Hf2V4AsP (Amm2)

This crystal was derived from HfV2P (Cmcm) by making a 1 + 1 superlattice of P and As (001) planes (on the ordered crystal's own axes).

r2SCAN: meta-GGA DFT (VASP), gave the structure
PBEsol: plane-wave DFT (Quantum ESPRESSO), relaxed for itself
PET-MAD-S 1.6: machine-learned potential, relaxed for itself
r2SCAN-L: meta-GGA DFT (VASP), at the r2SCAN geometry

Computing times, on virtual CPUs of a shared Intel Xeon server
Method | k-points | One run
r2SCAN (VASP) | 12×12×5 | not given
r2SCAN (GPAW) | 12×12×5 | 7 min on 8 CPUs
PBEsol (Quantum ESPRESSO) | 12×12×5 | not given
r2SCAN-L (VASP) | 12×12×5 | not given
PET-MAD-S 1.6 | n/a | under 1 s on 1 CPU
PBEsol+DMFT (w2dynamics) | 10×10×4 | not given
One run is the wall time to compute the 8-atom cell from scratch, at fixed geometry with those k-points, plus any analysis of its bands, orbitals and charges, which differs between methods. DMFT's k-points and times are for primitive cells, which can have fewer atoms, and one run covers its bands and all the iterations of its loop.

The formation energy's elemental references include orthorhombic P. r2SCAN-L is an orbital-free form of r2SCAN, which takes the density's Laplacian in place of the kinetic energy density. The density of states is a broadened average over interpolated bands, and can be 20% or more from the value at the Fermi level itself.

Property | r2SCAN | PBEsol | PET-MAD-S 1.6 | r2SCAN-L
Formation energy (eV/atom) | −0.720 | −0.690 | −0.700 | n/a
Volume per atom (Å³) | 15.32 | 15.03 | 15.30 | n/a
Bulk modulus (GPa) | n/a | n/a | 156 | n/a
Density of states within 0.4 eV of E_F (states/eV per atom) | 0.53 | 0.61 | n/a | 0.58

It has no band gap in r2SCAN, and the states at the Fermi level are mainly V d. Dynamical mean-field theory (PBEsol+DMFT in w2dynamics; U = 4.9 eV and J = 0.64 eV on V d; a static U of 2 eV on As p and 2 eV on P p) describes the paramagnet at 600 K. Such results depend on U and J, and some true Mott insulators stay metals. The paramagnet is a Fermi liquid. It has a mass enhancement of 1.3 and no large unscreened d moment.

At 0 K, PET-MAD-S 1.6 finds no imaginary vibration in a supercell of 64 atoms.

The crystal is orthorhombic, Amm2 (No. 38), with a = 7.545 Å, b = 3.379 Å, c = 9.614 Å. Its sites are As 2a (0, 0, 0.754); P 2b (1/2, 0, 0.245); V 4c (0.206, 0, 0.347), 4c (0.308, 0, 0.655); Hf 2a (0, 0, 0.037), 2b (1/2, 0, 0.961).